Computed properties of AuCu4 (Immm)

The starting structure is a calculated one from the Alexandria database (agm003194945).

How was it computed?
r2SCAN: meta-GGA DFT (our DFT code), gave the structure
HSE06: hybrid DFT (our DFT code), at the r2SCAN geometry
PBEsol: plane-wave DFT (our DFT code), relaxed for itself
PET-OMat-S: machine-learned potential, relaxed for itself

Computing times, on virtual CPUs of a shared AMD EPYC server
Method | k-points | One run
r2SCAN (our DFT code) | 15×15×15 | 3.2 min on 1 CPU
r2SCAN (VASP) | 15×15×15 | not given
PBEsol (our DFT code) | 15×15×15 | 2.2 min on 1 CPU
r2SCAN+D4 (our DFT code) | 15×15×15 | 2.7 min on 2 CPUs
HSE06 (our DFT code) | 14×14×14 | 1.8 min on 16 CPUs
PET-OMat-S | n/a | under 1 s on 1 CPU
One run is the wall time to compute the 5-atom cell from scratch, at fixed geometry with those k-points, plus any analysis of its bands, orbitals and charges, which differs between methods.

HSE06 tends to make a metal's bands too wide and its moments too large, so a GGA is often nearer to measurement. The density of states is a broadened average over interpolated bands, and can be 20% or more from the value at the Fermi level itself.

What does the calculation predict?
Property | r2SCAN | HSE06 | PBEsol | PET-OMat-S
Formation energy (eV/atom) | −0.008 | n/a | −0.009 | −0.017
Volume per atom (Å³) | 12.75 | n/a | 12.55 | 13.11
Bulk modulus (GPa) | n/a | n/a | 169 | 141
Density of states at E_F (states/eV per atom) | 0.28 | 0.21 | 0.29 | n/a
Shear modulus (GPa) | n/a | n/a | 52 | 38
Debye temperature from elasticity (K) | n/a | n/a | 301 | 261
Highest phonon at Γ (cm⁻¹) | n/a | n/a | 233 | 221

It has no band gap in r2SCAN. It has none in HSE06 either.

What has been measured?
A sample of this composition has been made, with a cell that fits Fm-3m (quoted by Liang et al., 1966).

What is known of its stability?
At 0 K, PBEsol finds no imaginary vibration at the zone centre.

Where are the atoms?
The crystal is orthorhombic (Immm). Its primitive cell in POSCAR format:
AuCu4
1.0
2.6737 0 0
0 3.5393 0
-1.3368 1.7696 6.7392
Cu Au
4 1
Direct
0.2032 0.7968 0.4065
0.7968 0.2032 0.5935
0.388 0.612 0.776
0.612 0.388 0.224
0 0 0